Relaxed structures: Sb2OTe2

One point defect at a time was put into Sb2OTe2: O vacancy; Sb-on-Te antisite (site 2 of 2). The perfect cell has 30 atoms. Its lattice was held, and the atoms relaxed.

A neutral O vacancy in Sb2OTe2 (C2/m), 30-atom cell, relaxed in PBE+D3(BJ) (VASP):
29
Lattice="5.8673 -6.3014 -0.2139 -5.8673 -6.3014 0.2139 2.567 0 -10.7569" pbc="T T T"
O 5.33 -6.301 -10.193
O -0.615 -8.474 -9.963
O -0.615 -4.129 -9.963
Sb 5.63 -8.387 -9.489
Sb -0.235 -6.301 -9.476
Sb 5.63 -4.216 -9.489
Te 2.795 -8.366 -8.883
Te 2.795 -4.237 -8.883
Te -2.992 -6.301 -8.735
Sb 2.794 -10.53 -6.732
Sb 2.754 -6.301 -6.72
Sb 2.794 -2.073 -6.732
Te 5.602 -6.301 -6.498
Te -0.226 -8.412 -6.359
Te -0.226 -4.191 -6.359
Te 2.814 -8.468 -4.368
Te 2.814 -4.135 -4.368
Te -3.036 -6.301 -4.189
Sb -0.202 -10.478 -4.024
Sb -0.196 -6.301 -4.048
Sb -0.202 -2.124 -4.024
Te 5.665 -6.301 -2.038
Te -0.247 -8.372 -1.806
Te -0.247 -4.231 -1.806
Sb 2.818 -6.301 -1.484
Sb -3.099 -8.561 -1.256
Sb -3.099 -4.042 -1.256
O 3.135 -8.381 -0.808
O 3.135 -4.222 -0.808

A neutral Sb-on-Te antisite (site 2 of 2) in Sb2OTe2 (C2/m), 30-atom cell, relaxed in PBE+D3(BJ) (VASP):
30
Lattice="5.8673 -6.3014 -0.2139 -5.8673 -6.3014 0.2139 2.567 0 -10.7569" pbc="T T T"
O 5.3 -6.301 -10.171
O -0.554 -8.398 -9.946
O -0.554 -4.204 -9.946
Sb 5.624 -8.395 -9.532
Sb 5.624 -4.208 -9.532
Sb -0.242 -6.301 -9.295
Te 2.784 -8.41 -8.954
Te 2.784 -4.193 -8.954
Te -3.111 -6.301 -8.844
Sb 2.84 -10.497 -6.761
Sb 2.842 -6.301 -6.77
Sb 2.84 -2.105 -6.761
Te 5.662 -6.301 -6.531
Te -0.207 -8.405 -6.355
Te -0.207 -4.197 -6.355
Te 2.762 -8.427 -4.459
Te 2.762 -4.176 -4.459
Te -3.078 -6.301 -4.224
Sb -0.244 -6.301 -4.053
Sb -0.279 -10.554 -3.879
Sb -0.279 -2.048 -3.879
Sb 5.699 -6.301 -1.934
Te -0.233 -8.392 -1.825
Te -0.233 -4.211 -1.825
Sb 2.836 -6.301 -1.461
Sb -3.074 -8.386 -1.223
Sb -3.074 -4.216 -1.223
O 3.105 -8.413 -0.812
O 3.105 -4.19 -0.812
O -2.695 -6.301 -0.583
